VSn2PtTe8 (P3m1)

This crystal was built from TaSn2PtSe8 (P3m1; itself made from SnSe2 by substitution) by replacing Se by Te, then replacing Ta by V.

Method
Structure relaxed by rev-vdW-DF2 in the program VASP. Also run on that structure: r2SCAN+rVV10 (VASP).

Computing times, on virtual CPUs of a shared AMD EPYC server
Method | k-points | One run
rev-vdW-DF2 (VASP) | 9×9×1 | not given
r2SCAN+rVV10 (VASP) | 9×9×1 | not given
PBEsol+DMFT (w2dynamics) | 10×10×2 | 17 min on 8 CPUs
One run is the wall time to compute the 12-atom cell from scratch, at fixed geometry with those k-points, plus any analysis of its bands, orbitals and charges, which differs between methods. DMFT's k-points and times are for primitive cells, which can have fewer atoms, and one run covers its bands and all the iterations of its loop.

A machine-learned potential finds that this structure, once disturbed, distorts and gains at least 6 meV per atom. The density of states is a broadened average over interpolated bands, and can be 20% or more from the value at the Fermi level itself. The spins were started parallel, and another order may lie lower.

Structure
data_VSn2PtTe8
_symmetry_space_group_name_H-M 'P3m1'
_symmetry_Int_Tables_number 156
_cell_length_a 4.058
_cell_length_b 4.058
_cell_length_c 23.906
_cell_angle_alpha 90
_cell_angle_beta 90
_cell_angle_gamma 120
loop_
_atom_site_label
_atom_site_fract_x
_atom_site_fract_y
_atom_site_fract_z
Te1 0.6667 0.3333 0.1773
Te2 0.3333 0.6667 0.0643
Te3 0.6667 0.3333 0.452
Te4 0.3333 0.6667 0.332
Te5 0.6667 0.3333 0.6878
Te6 0.3333 0.6667 0.5753
Te7 0.6667 0.3333 0.908
Te8 0.3333 0.6667 0.8024
Sn1 0 0 0.9874
Sn2 0 0 0.2557
V1 0 0 0.5128
Pt1 0 0 0.745

Properties
Property | Method and value
Formation energy (eV/atom) | rev-vdW-DF2 gives −0.198
Spin moment per atom (μB) | rev-vdW-DF2 gives 0.13, r2SCAN+rVV10 gives 0.14
Volume per atom (Å³) | rev-vdW-DF2 gives 28.41
Density of states within 0.4 eV of E_F (states/eV per atom) | rev-vdW-DF2 gives 0.63, r2SCAN+rVV10 gives 0.56

It has no band gap in rev-vdW-DF2, and the states at the Fermi level are mainly Te p and V d. The hybrid HSE06 in the program VASP has no result, as it failed a test of convergence. Dynamical mean-field theory (PBEsol+DMFT in w2dynamics; U = 4.9 eV and J = 0.64 eV on V d; a static U of 2 eV on Te p) describes the paramagnet at 600 K. Such results depend on U and J, and some true Mott insulators stay metals. The paramagnet is a metal whose carriers scatter strongly off the large moments of V, so no mass enhancement is given. It has unscreened d moments of up to 2.4 μB.